Crystal record: MgHg4STe2Se2 (Pm)

MgHg4STe2Se2 was modelled from MgZn4SSe4 (R3m; itself made from Zn5SSe4 by substitution) by replacing Zn by Hg, then replacing 50% of the Se by Te in an ordered pattern.

Method
We optimised the atoms and lattice with plane-wave r2SCAN in VASP, keeping the symmetry. For comparison we relaxed it with PBEsol (VASP) and the machine-learned potential PET-MAD-S 1.6.

Computing times, on virtual CPUs of a shared Intel Xeon server
Method | k-points | One run
r2SCAN (VASP) | 5×3×1 | not given
r2SCAN (GPAW) | 5×3×1 | 37 min on 8 CPUs
PBEsol (VASP) | 5×3×1 | not given
B3LYP (VASP) | 3×2×1 | not given
HSE06 (VASP) | 3×2×1 | not given
PET-MAD-S 1.6 | n/a | under 1 s on 1 CPU
One run is the wall time to compute the 20-atom cell from scratch, at fixed geometry with those k-points, plus any analysis of its bands, orbitals and charges, which differs between methods.

The formation energy's elemental references include the S8 molecule.

Structure
The crystal is monoclinic (Pm). Its primitive cell in POSCAR format:
MgHg4STe2Se2
1.0
2.2153 0 3.837
6.6413 -0.0094 -3.8343
2.1947 18.0399 -1.2671
Mg S Hg Te Se
2 2 8 4 4
Direct
0 0.381 0.795
0.5 0.9135 0.8117
0.5 0.4497 0.149
0 0.95 0.1502
0.5 0.5061 0.0061
0 0.9913 0.0083
0 0.605 0.1859
0.5 0.1029 0.1882
0.5 0.7049 0.4076
0 0.1939 0.3849
0.5 0.3061 0.604
0 0.8006 0.6066
0 0.5579 0.3431
0 0.153 0.5437
0 0.7455 0.7615
0 0.3467 0.9492
0.5 0.0436 0.3399
0.5 0.6531 0.5545
0.5 0.2442 0.7557
0.5 0.8512 0.9549

Stability
At 0 K, PET-MAD-S 1.6 finds no imaginary vibration in a supercell of 40 atoms. Its r2SCAN energy of mixing from MgHg4SSe4 and MgHg4STe4 in the R3m structure is +7 meV/atom.

Properties
Property | Method and value
Formation energy (eV/atom) | r2SCAN gives −0.395, PBEsol gives −0.316, PET-MAD-S 1.6 gives −0.418
Volume per atom (Å³) | r2SCAN gives 30.65, PBEsol gives 30.00, PET-MAD-S 1.6 gives 30.69
Bulk modulus (GPa) | PET-MAD-S 1.6 gives 43

It has no band gap in r2SCAN.